Relaxed structures: CoPt3Ni2

Films of CoPt3Ni2 with (010) faces were cut to different thicknesses. Each has the bulk's composition, and bare surfaces. Indices refer to the conventional cell of the ordered crystal (Cmmm). On the tetragonal axes of the simpler crystal in which Co and Ni aren't told apart, (010) is of the type {110}. The in-plane lattice was held at the bulk's, and all atoms relaxed.

The (010) surface of CoPt3Ni2 (Cmmm), 5.7 Å film, spin-polarized, relaxed in PBEsol:
12
Lattice="7.2135 0 0 0 3.7749 0 0 0 16.8875" pbc="T T F"
Co 0 0 6.624
Ni 3.607 0 6.64
Pt 1.788 1.887 6.577
Pt 5.425 1.887 6.577
Pt 1.798 0 8.444
Pt 5.415 0 8.444
Ni 0 1.887 8.444
Ni 3.607 1.887 8.444
Ni 3.607 0 10.248
Co 0 0 10.264
Pt 1.788 1.887 10.31
Pt 5.425 1.887 10.31

The (010) surface of CoPt3Ni2 (Cmmm), 11.4 Å film, spin-polarized, relaxed in PBEsol:
24
Lattice="7.2135 0 0 0 3.7749 0 0 0 22.5659" pbc="T T F"
Co 0 0 6.647
Pt 1.787 1.887 6.566
Pt 5.426 1.887 6.566
Ni 3.607 0 6.655
Ni 0 1.887 8.406
Ni 3.607 1.887 8.414
Pt 1.796 0 8.451
Pt 5.418 0 8.451
Ni 3.607 0 10.35
Pt 1.799 1.887 10.329
Pt 5.414 1.887 10.329
Co 0 0 10.4
Pt 1.799 0 12.237
Pt 5.414 0 12.237
Co 0 1.887 12.166
Ni 3.607 1.887 12.216
Pt 1.796 1.887 14.115
Pt 5.418 1.887 14.115
Ni 0 0 14.16
Ni 3.607 0 14.152
Co 0 1.887 15.919
Ni 3.607 1.887 15.911
Pt 1.787 0 16
Pt 5.426 0 16

The (010) surface of CoPt3Ni2 (Cmmm), 17.0 Å film, spin-polarized, relaxed in PBEsol:
36
Lattice="7.2135 0 0 0 3.7749 0 0 0 28.2442" pbc="T T F"
Co 0 0 6.646
Pt 1.79 1.887 6.566
Pt 5.424 1.887 6.566
Ni 3.607 0 6.655
Ni 0 1.887 8.406
Ni 3.607 1.887 8.42
Pt 1.795 0 8.451
Pt 5.418 0 8.451
Pt 1.797 1.887 10.326
Pt 5.417 1.887 10.326
Co 0 0 10.4
Ni 3.607 0 10.353
Pt 1.798 0 12.232
Pt 5.415 0 12.232
Co 0 1.887 12.179
Ni 3.607 1.887 12.222
Ni 0 0 14.122
Ni 3.607 0 14.122
Pt 1.791 1.887 14.122
Pt 5.423 1.887 14.122
Pt 1.798 0 16.012
Pt 5.415 0 16.012
Ni 3.607 1.887 16.022
Co 0 1.887 16.065
Co 0 0 17.844
Ni 3.607 0 17.891
Pt 1.797 1.887 17.918
Pt 5.417 1.887 17.918
Pt 1.795 0 19.793
Pt 5.418 0 19.793
Ni 0 1.887 19.838
Ni 3.607 1.887 19.824
Co 0 0 21.598
Ni 3.607 0 21.589
Pt 1.79 1.887 21.678
Pt 5.424 1.887 21.678
